Relaxed structures: Ti2CoAl

One point defect at a time was put into Ti2CoAl: Al vacancy; Al-on-Co antisite; Ti-on-Co antisite. The perfect cell has 32 atoms. Its lattice was held, and the atoms relaxed.

Ti2CoAl (I4/mmm), spin-polarized, relaxed in r2SCAN:
{"group": "I4/mmm", "cell": {"a": 4.113, "c": 13.771}, "sites": [["Al", "4e", 0, 0, 0.3556], ["Co", "4d", 0, 0.5, 0.25], ["Ti", "4c", 0, 0.5, 0], ["Ti", "4e", 0, 0, 0.1457]]}

A neutral Al vacancy in Ti2CoAl (I4/mmm), 32-atom cell, spin-polarized, relaxed in PBEsol:
31
Lattice="-2.0376 -2.0376 -6.7532 0 8.1504 0 8.1504 0 0" pbc="T T T"
Ti -0.003 -1.997 -6.745
Ti -2.003 0.006 -6.737
Ti 2.001 0.001 -6.735
Ti -0.005 1.998 -6.75
Ti 4.081 2.072 -6.737
Ti 2.078 4.073 -6.745
Ti 6.073 4.07 -6.75
Ti 4.077 6.076 -6.735
Al -0.002 0.003 -4.808
Al 4.078 0.003 -4.838
Ti 2.043 2.033 -4.815
Ti 6.109 2.034 -4.791
Al -0.003 4.072 -4.834
Al 4.078 4.073 -4.808
Ti 2.042 6.117 -4.837
Ti 6.109 6.118 -4.815
Co 2.043 -0.006 -3.364
Co 6.108 0.019 -3.355
Co -0.017 2.041 -3.362
Co 4.094 2.033 -3.355
Co 2.034 4.082 -3.371
Co 6.116 4.058 -3.362
Co 0.007 6.109 -3.371
Co 4.069 6.118 -3.364
Ti -0.028 0.027 -1.971
Ti 4.101 0.026 -1.971
Ti -0.027 4.048 -1.98
Ti 4.102 4.047 -1.971
Al 2.037 2.039 -1.95
Al 2.037 6.112 -1.937
Al 6.114 6.112 -1.95

A neutral Al-on-Co antisite in Ti2CoAl (I4/mmm), 32-atom cell, spin-polarized, relaxed in r2SCAN (doubtful):
32
Lattice="-2.0565 -2.0565 -6.8856 0 8.2262 0 8.2262 0 0" pbc="T T T"
Ti 4.102 2.061 -6.867
Ti 2.054 4.098 -6.878
Ti 0.008 6.165 -6.876
Ti 4.102 6.169 -6.862
Ti 6.184 2.135 -4.96
Ti 6.166 6.089 -4.97
Al 0.062 0.005 -4.94
Al 4.05 -0.001 -4.941
Ti 2.044 2.065 -4.876
Al 0.011 4.112 -4.884
Al 4.104 4.112 -4.89
Ti 2.058 6.162 -4.892
Co 4.145 6.201 -3.454
Co 2.055 -0.001 -3.44
Al 6.172 -0.002 -3.443
Co -0.032 2.024 -3.432
Co 4.149 2.02 -3.443
Co 2.056 4.114 -3.443
Co 6.171 4.114 -3.446
Co -0.037 6.206 -3.443
Al 2.057 2.066 -1.996
Ti 0.007 4.111 -1.993
Ti 4.104 4.126 -2.01
Al 2.058 6.159 -2.001
Ti 0.08 0.004 -1.916
Ti 4.035 -0.014 -1.926
Al 6.171 2.12 -1.944
Al 6.165 6.108 -1.946
Ti 0 2.067 -0.024
Ti 4.109 2.068 -0.019
Ti 2.071 4.116 -0.008
Ti 0.005 6.161 -0.009

A neutral Al-on-Co antisite in Ti2CoAl (I4/mmm), 32-atom cell, spin-polarized, relaxed in PBEsol:
32
Lattice="-2.0376 -2.0376 -6.7532 0 8.1504 0 8.1504 0 0" pbc="T T T"
Ti 4.062 2.041 -6.733
Ti 2.036 4.061 -6.743
Ti 0.008 6.113 -6.741
Ti 4.068 6.113 -6.739
Al 4.007 -0.001 -4.85
Ti 6.122 2.097 -4.9
Ti 6.119 6.055 -4.91
Al 0.066 0.003 -4.845
Ti 2.032 2.041 -4.8
Al 0.008 4.073 -4.799
Al 4.068 4.077 -4.804
Ti 2.033 6.109 -4.828
Co 2.036 -0.003 -3.358
Al 6.113 -0.001 -3.377
Co -0.025 2.014 -3.368
Co 4.102 2.011 -3.377
Co 2.035 4.077 -3.377
Co 6.115 4.077 -3.396
Co -0.022 6.135 -3.377
Co 4.099 6.138 -3.385
Ti 4.072 4.081 -1.953
Al 2.04 6.105 -1.954
Ti 4.016 -0.009 -1.854
Al 2.036 2.045 -1.949
Al 6.114 2.106 -1.903
Ti 0.003 4.08 -1.925
Al 6.11 6.046 -1.908
Ti 0.057 -0.006 -1.844
Ti 0 2.045 -0.014
Ti 4.072 2.05 -0.02
Ti 2.052 4.077 -0.011
Ti 0 6.105 -0.013

A neutral Ti-on-Co antisite in Ti2CoAl (I4/mmm), 32-atom cell, spin-polarized, relaxed in r2SCAN (doubtful):
32
Lattice="-2.0565 -2.0565 -6.8856 0 8.2262 0 8.2262 0 0" pbc="T T T"
Ti -2.053 0.024 -6.884
Ti 4.086 2.064 -6.882
Ti -2.046 4.084 -6.861
Ti 2.049 4.082 -6.883
Al 0.082 0.005 -4.941
Al 4.023 0.004 -4.943
Ti 2.039 2.067 -4.867
Ti 6.186 2.123 -4.919
Al 0.019 4.107 -4.889
Al 4.097 4.11 -4.892
Ti 6.18 6.098 -4.938
Ti 2.053 6.164 -4.88
Co 6.172 4.118 -3.451
Co 4.12 6.177 -3.465
Co 2.052 -0.003 -3.434
Ti 6.167 0.003 -3.443
Co -0.008 2.049 -3.421
Co 4.123 2.047 -3.443
Co 2.054 4.116 -3.443
Co -0.01 6.179 -3.443
Ti 4.046 -0.017 -1.967
Al 2.06 2.073 -1.994
Ti 0.006 4.117 -2.006
Ti 4.103 4.131 -2.018
Al 2.063 6.151 -1.997
Ti 0.071 -0.01 -1.948
Al 6.166 2.147 -1.943
Al 6.165 6.088 -1.944
Ti 4.106 2.084 -0.003
Ti 2.088 4.121 -0.002
Ti 2.085 8.216 -0.024
Ti 6.145 8.223 -0.002

A neutral Ti-on-Co antisite in Ti2CoAl (I4/mmm), 32-atom cell, spin-polarized, relaxed in PBEsol:
32
Lattice="-2.0376 -2.0376 -6.7532 0 8.1504 0 8.1504 0 0" pbc="T T T"
Ti -2.031 0.016 -6.73
Ti 2.033 4.043 -6.732
Ti 6.117 4.056 -6.713
Al 0.072 0.002 -4.859
Al 3.995 -0.002 -4.868
Ti 6.127 2.082 -4.875
Ti 6.124 6.074 -4.886
Ti 2.028 2.039 -4.789
Al 0.014 4.073 -4.798
Al 4.064 4.077 -4.808
Ti 2.031 6.109 -4.831
Co 2.032 -0.006 -3.37
Ti 6.106 0.007 -3.377
Co -0.004 2.036 -3.352
Co 4.08 2.033 -3.377
Co 2.035 4.078 -3.377
Co 6.119 4.081 -3.383
Co -0.001 6.114 -3.377
Co 4.077 6.117 -3.401
Ti 4.074 4.084 -1.964
Al 2.04 6.099 -1.955
Ti 0.038 -0.012 -1.867
Ti 4.03 -0.014 -1.878
Al 2.036 2.049 -1.945
Al 6.115 2.118 -1.886
Ti 0.004 4.082 -1.922
Al 6.111 6.041 -1.894
Ti 2.057 -0.004 -0.04
Ti 6.097 -0.006 -0.023
Ti 4.068 2.065 -0.001
Ti 2.07 4.08 -0.021
Ti 6.085 4.082 0.001
